Trigonal Ga7P2Sb5 from first principles

The starting structure is that of GaSb (F-43m), with 2/7 of the Sb replaced by P in one ordered arrangement.

We optimised the atoms and lattice with plane-wave r2SCAN in our DFT code, keeping the symmetry. For comparison we relaxed it with PBEsol (our DFT code).

Computing times, on virtual CPUs of a shared AMD EPYC server
Method | k-points | One run
r2SCAN (our DFT code) | 7×7×7 | 2.9 min on 2 CPUs
PBEsol (our DFT code) | 7×7×7 | 3 min on 1 CPU
TASK (VASP) | 7×7×7 | not given
HSE06 (our DFT code) | 4×4×4 | 2.2 min on 6 CPUs
HISS+SOC (our DFT code) | 4×4×4 | 3.8 min on 16 CPUs
One run is the wall time to compute the 14-atom cell from scratch, at fixed geometry with those k-points, plus any analysis of its bands, orbitals and charges, which differs between methods.

The formation energy's elemental references include orthorhombic P. For the thermal conductivity, force constants were fitted to randomly displaced supercells, with k-meshes of their own, for the phonons' Boltzmann equation with three-phonon, four-phonon and isotope scattering. The crystal is perfect, ordered and at its 0 K volume, and conduction and scattering by electrons are left out. With r2SCAN or PBEsol, half of about 90 measured crystals came within a fifth and nine in ten within a factor of 2, not counting the softest and most anharmonic, for which no value is given. Where a gap was too narrow for Born charges, long-range dipole forces are left out, which in tests changed a value by up to about 10%. A random alloy can conduct several times less than an ordered one, and tens of times less if its masses differ widely. A learned potential lacks long-range dipole forces, and is typically 10 to 25% from DFT.

The crystal is trigonal, R3m (No. 160, hexagonal axes), with a = 4.207 Å, c = 72.139 Å. Its sites are P 3a (0, 0, 0.3914), 3a (0, 0, 0.9661); Ga 3a (0, 0, 0.9988), 3a (0, 0, 0.7153), 3a (0, 0, 0.4241), 3a (0, 0, 0.1405), 3a (0, 0, 0.8570), 3a (0, 0, 0.5735), 3a (0, 0, 0.2901); Sb 3a (0, 0, 0.6786), 3a (0, 0, 0.1040), 3a (0, 0, 0.8204), 3a (0, 0, 0.5368), 3a (0, 0, 0.2532).

At 0 K, r2SCAN finds no imaginary vibration at the zone centre.

Method | Formation energy (eV/atom) | Volume per atom (Å³) | Mean lattice thermal conductivity at 300 K (W/(m K)) | Bulk modulus (GPa)
r2SCAN | −0.246 | 26.32 | 17.2 | n/a
PBEsol | −0.140 | 26.05 | 14.0 | 58

It has no band gap in r2SCAN. Local-orbital PBEsol in the program CP2K has no result, as it failed a test of convergence.